Relaxed structures: LaAu5

The amount of Zn in LaAu5 was varied, by putting it in place of one Au atom (6-fold site) in cells of 36, 18 and 12 atoms. In each cell the atoms and the lattice relaxed.

LaAu5 (P6/mmm), relaxed in LDA (GPAW):
{"group": "P6/mmm", "cell": {"a": 5.487, "c": 4.663}, "sites": [["Au", "2c", "1/3", "2/3", 0], ["Au", "3g", 0, 0.5, 0.5], ["La", "1a", 0, 0, 0]]}

LaAu5 (P6/mmm), relaxed in r2SCAN+D4 (our DFT code):
{"group": "P6/mmm", "cell": {"a": 5.537, "c": 4.715}, "sites": [["Au", "2c", "1/3", "2/3", 0], ["Au", "3g", 0, 0.5, 0.5], ["La", "1a", 0, 0, 0]]}

LaAu5 (P6/mmm), relaxed in HISS (our DFT code):
{"group": "P6/mmm", "cell": {"a": 5.565, "c": 4.731}, "sites": [["Au", "2c", "1/3", "2/3", 0], ["Au", "3g", 0, 0.5, 0.5], ["La", "1a", 0, 0, 0]]}

Zn substituting for Au (6-fold site) in LaAu5 (P6/mmm), 3.33% Zn, relaxed in r2SCAN (our DFT code):
{"group": "P-62m", "cell": {"a": 9.699, "c": 9.284}, "sites": [["Au", "1b", 0, 0, 0.5], ["Au", "2c", "1/3", "2/3", 0], ["Au", "2d", "1/3", "2/3", 0.5], ["Au", "3f", 0, 0.3439, 0], ["Au", "3g", 0, 0.3188, 0.5], ["Au", "6i", 0, 0.164, 0.2354], ["Au", "12l", 0.169, 0.496, 0.253], ["La", "3f", 0, 0.6659, 0], ["La", "3g", 0, 0.6622, 0.5], ["Zn", "1a", 0, 0, 0]]}

Zn substituting for Au (6-fold site) in LaAu5 (P6/mmm), 3.33% Zn, relaxed in PBEsol (our DFT code):
{"group": "P-62m", "cell": {"a": 9.593, "c": 9.205}, "sites": [["Au", "1b", 0, 0, 0.5], ["Au", "2c", "1/3", "2/3", 0], ["Au", "2d", "1/3", "2/3", 0.5], ["Au", "3f", 0, 0.6635, 0], ["Au", "3g", 0, 0.6749, 0.5], ["Au", "6i", 0, 0.8356, 0.2404], ["Au", "12l", 0.1676, 0.6698, 0.2515], ["La", "3f", 0, 0.3371, 0], ["La", "3g", 0, 0.3359, 0.5], ["Zn", "1a", 0, 0, 0]]}

Zn substituting for Au (6-fold site) in LaAu5 (P6/mmm), 3.33% Zn, relaxed in r2SCAN+D4 (our DFT code):
{"group": "P-62m", "cell": {"a": 9.661, "c": 9.258}, "sites": [["Au", "1b", 0, 0, 0.5], ["Au", "2c", "1/3", "2/3", 0], ["Au", "2d", "1/3", "2/3", 0.5], ["Au", "3f", 0, 0.6551, 0], ["Au", "3g", 0, 0.681, 0.5], ["Au", "6i", 0, 0.8361, 0.2353], ["Au", "12l", 0.1694, 0.6737, 0.2531], ["La", "3f", 0, 0.3335, 0], ["La", "3g", 0, 0.338, 0.5], ["Zn", "1a", 0, 0, 0]]}

Zn substituting for Au (6-fold site) in LaAu5 (P6/mmm), 3.33% Zn, relaxed in HSE06 (our DFT code):
{"group": "P-62m", "cell": {"a": 9.707, "c": 9.32}, "sites": [["Au", "1b", 0, 0, 0.5], ["Au", "2c", "1/3", "2/3", 0], ["Au", "2d", "1/3", "2/3", 0.5], ["Au", "3f", 0, 0.3299, 0], ["Au", "3g", 0, 0.3301, 0.5], ["Au", "6i", 0, 0.1645, 0.2435], ["Au", "12l", 0.1675, 0.4981, 0.2504], ["La", "3f", 0, 0.6589, 0], ["La", "3g", 0, 0.6663, 0.5], ["Zn", "1a", 0, 0, 0]]}

Zn substituting for Au (6-fold site) in LaAu5 (P6/mmm), 6.67% Zn, relaxed in r2SCAN (our DFT code):
{"group": "R32", "cell": {"a": 9.721, "c": 13.817}, "sites": [["Au", "6c", 0, 0, 0.3311], ["Au", "9d", 0, 0.659, 0], ["Au", "9e", 0, 0.8321, 0.5], ["Au", "18f", 0.0092, 0.8401, 0.842], ["La", "9d", 0, 0.3373, 0], ["Zn", "3a", 0, 0, 0]]}

Zn substituting for Au (6-fold site) in LaAu5 (P6/mmm), 6.67% Zn, relaxed in PBEsol (our DFT code):
{"group": "R32", "cell": {"a": 9.601, "c": 13.731}, "sites": [["Au", "6c", 0, 0, 0.1686], ["Au", "9d", 0, 0.8326, 0], ["Au", "9e", 0, 0.6623, 0.5], ["Au", "18f", 0.0041, 0.837, 0.34], ["La", "9e", 0, 0.3379, 0.5], ["Zn", "3b", 0, 0, 0.5]]}

Zn substituting for Au (6-fold site) in LaAu5 (P6/mmm), 6.67% Zn, relaxed in r2SCAN+D4 (our DFT code):
{"group": "R32", "cell": {"a": 9.675, "c": 13.793}, "sites": [["Au", "6c", 0, 0, 0.169], ["Au", "9d", 0, 0.8322, 0], ["Au", "9e", 0, 0.6589, 0.5], ["Au", "18f", 0.0084, 0.8396, 0.342], ["La", "9e", 0, 0.3368, 0.5], ["Zn", "3b", 0, 0, 0.5]]}

Zn substituting for Au (6-fold site) in LaAu5 (P6/mmm), 6.67% Zn, relaxed in HSE06 (our DFT code):
{"group": "R32", "cell": {"a": 9.712, "c": 13.925}, "sites": [["Au", "6c", 0, 0, 0.3323], ["Au", "9d", 0, 0.6658, 0], ["Au", "9e", 0, 0.8321, 0.5], ["Au", "18f", 0.0046, 0.8375, 0.8389], ["La", "9d", 0, 0.3406, 0], ["Zn", "3a", 0, 0, 0]]}

Zn substituting for Au (6-fold site) in LaAu5 (P6/mmm), 10% Zn, relaxed in r2SCAN (our DFT code):
12
Lattice="5.6597 0 0 -2.8299 4.9015 0 0 0 9.0259" pbc="T T T"
La 0 0 0
Zn 2.83 1.634 0
Au 0 3.268 0
Au 2.83 0.018 2.193
Au 1.431 2.442 2.193
Au 4.229 2.442 2.193
La 0 0 4.513
Au 2.83 1.634 4.513
Au 0 3.268 4.513
Au 2.83 0.018 6.833
Au 1.431 2.442 6.833
Au 4.229 2.442 6.833

Zn substituting for Au (6-fold site) in LaAu5 (P6/mmm), 10% Zn, relaxed in PBEsol (our DFT code):
12
Lattice="5.5847 0 0 -2.7923 4.8365 0 0 0 8.9895" pbc="T T T"
La 0 0 0
Zn 2.792 1.612 0
Au 0 3.224 0
Au 2.792 0.015 2.192
Au 1.409 2.411 2.192
Au 4.175 2.411 2.192
La 0 0 4.495
Au 2.792 1.612 4.495
Au 0 3.224 4.495
Au 2.792 0.015 6.798
Au 1.409 2.411 6.798
Au 4.175 2.411 6.798

Zn substituting for Au (6-fold site) in LaAu5 (P6/mmm), 10% Zn, relaxed in LDA (GPAW):
12
Lattice="5.5578 0 0 -2.7789 4.8132 0 0 0 8.9645" pbc="T T T"
La 0 0 0
Zn 2.779 1.604 0
Au 0 3.209 0
Au 2.779 0.016 2.181
Au 1.404 2.398 2.181
Au 4.154 2.398 2.181
La 0 0 4.482
Au 2.779 1.604 4.482
Au 0 3.209 4.482
Au 2.779 0.016 6.784
Au 1.404 2.398 6.784
Au 4.154 2.398 6.784

Zn substituting for Au (6-fold site) in LaAu5 (P6/mmm), 10% Zn, relaxed in r2SCAN+D4 (our DFT code):
12
Lattice="5.6349 0 0 -2.8175 4.88 0 0 0 9.0073" pbc="T T T"
La 0 0 0
Zn 2.817 1.627 0
Au 0 3.253 0
Au 2.817 0.018 2.189
Au 1.424 2.431 2.189
Au 4.211 2.431 2.189
La 0 0 4.504
Au 2.817 1.627 4.504
Au 0 3.253 4.504
Au 2.817 0.018 6.818
Au 1.424 2.431 6.818
Au 4.211 2.431 6.818

Zn substituting for Au (6-fold site) in LaAu5 (P6/mmm), 10% Zn, relaxed in HISS (our DFT code):
12
Lattice="5.6584 0 0 -2.8292 4.9003 0 0 0 9.0762" pbc="T T T"
La 0 0 0
Zn 2.829 1.633 0
Au 0 3.267 0
Au 2.829 0.015 2.213
Au 1.428 2.442 2.213
Au 4.23 2.442 2.213
La 0 0 4.538
Au 2.829 1.633 4.538
Au 0 3.267 4.538
Au 2.829 0.015 6.863
Au 1.428 2.442 6.863
Au 4.23 2.442 6.863

Zn substituting for Au (6-fold site) in LaAu5 (P6/mmm), 10% Zn, relaxed in HSE06 (our DFT code):
12
Lattice="5.6614 0 0 -2.8307 4.9029 0 0 0 9.086" pbc="T T T"
La 0 0 0
Zn 2.831 1.634 0
Au 0 3.269 0
Au 2.831 0.015 2.215
Au 1.429 2.444 2.215
Au 4.233 2.444 2.215
La 0 0 4.543
Au 2.831 1.634 4.543
Au 0 3.269 4.543
Au 2.831 0.015 6.871
Au 1.429 2.444 6.871
Au 4.233 2.444 6.871
